Relaxed structures: MnFe2Ni

Biaxial strain was applied to MnFe2Ni in the (001) plane. Positive strain is tensile. The atoms and the rest of the lattice relaxed, so that the only stress is the imposed one.

MnFe2Ni (I4/mmm), spin-polarized, relaxed in HSE12s (doubtful):
{"group": "I4/mmm", "cell": {"a": 3.681, "c": 8.05}, "sites": [["Fe", "4d", 0, 0.5, 0.25], ["Mn", "2a", 0, 0, 0], ["Ni", "2b", 0, 0, 0.5]]}

MnFe2Ni (I4/mmm), -1% biaxial strain in the (001) plane, spin-polarized, relaxed in PBEsol (doubtful):
{"group": "I4/mmm", "cell": {"a": 3.42, "c": 7.219}, "sites": [["Fe", "4d", 0, 0.5, 0.25], ["Mn", "2a", 0, 0, 0], ["Ni", "2b", 0, 0, 0.5]]}

MnFe2Ni (I4/mmm), -1% biaxial strain in the (001) plane, spin-polarized, relaxed in r2SCAN (doubtful):
{"group": "I4/mmm", "cell": {"a": 3.448, "c": 8.072}, "sites": [["Fe", "4d", 0, 0.5, 0.25], ["Mn", "2a", 0, 0, 0], ["Ni", "2b", 0, 0, 0.5]]}

MnFe2Ni (I4/mmm), -1% biaxial strain in the (001) plane, spin-polarized, relaxed in HSE12s (doubtful):
{"group": "I4/mmm", "cell": {"a": 3.645, "c": 8.696}, "sites": [["Fe", "4d", 0, 0.5, 0.25], ["Mn", "2a", 0, 0, 0], ["Ni", "2b", 0, 0, 0.5]]}

MnFe2Ni (I4/mmm), +1% biaxial strain in the (001) plane, spin-polarized, relaxed in PBEsol (doubtful):
{"group": "I4/mmm", "cell": {"a": 3.489, "c": 7.081}, "sites": [["Fe", "4d", 0, 0.5, 0.25], ["Mn", "2a", 0, 0, 0], ["Ni", "2b", 0, 0, 0.5]]}

MnFe2Ni (I4/mmm), +1% biaxial strain in the (001) plane, spin-polarized, relaxed in r2SCAN (doubtful):
{"group": "I4/mmm", "cell": {"a": 3.517, "c": 7.904}, "sites": [["Fe", "4d", 0, 0.5, 0.25], ["Mn", "2a", 0, 0, 0], ["Ni", "2b", 0, 0, 0.5]]}

MnFe2Ni (I4/mmm), +1% biaxial strain in the (001) plane, spin-polarized, relaxed in HSE12s (doubtful):
{"group": "I4/mmm", "cell": {"a": 3.719, "c": 7.981}, "sites": [["Fe", "4d", 0, 0.5, 0.25], ["Mn", "2a", 0, 0, 0], ["Ni", "2b", 0, 0, 0.5]]}

MnFe2Ni (I4/mmm), +2% biaxial strain in the (001) plane, spin-polarized, relaxed in PBEsol (doubtful):
{"group": "I4/mmm", "cell": {"a": 3.524, "c": 7.012}, "sites": [["Fe", "4d", 0, 0.5, 0.25], ["Mn", "2a", 0, 0, 0], ["Ni", "2b", 0, 0, 0.5]]}

MnFe2Ni (I4/mmm), +2% biaxial strain in the (001) plane, spin-polarized, relaxed in r2SCAN (doubtful):
{"group": "I4/mmm", "cell": {"a": 3.552, "c": 7.824}, "sites": [["Fe", "4d", 0, 0.5, 0.25], ["Mn", "2a", 0, 0, 0], ["Ni", "2b", 0, 0, 0.5]]}

MnFe2Ni (I4/mmm), +2% biaxial strain in the (001) plane, other dimensions held, spin-polarized, relaxed in PBEsol (doubtful):
{"group": "I4/mmm", "cell": {"a": 3.524, "c": 7.15}, "sites": [["Fe", "4d", 0, 0.5, 0.25], ["Mn", "2a", 0, 0, 0], ["Ni", "2b", 0, 0, 0.5]]}

MnFe2Ni (I4/mmm), +2% biaxial strain in the (001) plane, other dimensions held, spin-polarized, relaxed in r2SCAN (doubtful):
{"group": "I4/mmm", "cell": {"a": 3.552, "c": 7.986}, "sites": [["Fe", "4d", 0, 0.5, 0.25], ["Mn", "2a", 0, 0, 0], ["Ni", "2b", 0, 0, 0.5]]}

MnFe2Ni (I4/mmm), +2% biaxial strain in the (001) plane, other dimensions held, spin-polarized, relaxed in HSE12s (doubtful):
{"group": "I4/mmm", "cell": {"a": 3.756, "c": 8.05}, "sites": [["Fe", "4d", 0, 0.5, 0.25], ["Mn", "2a", 0, 0, 0], ["Ni", "2b", 0, 0, 0.5]]}
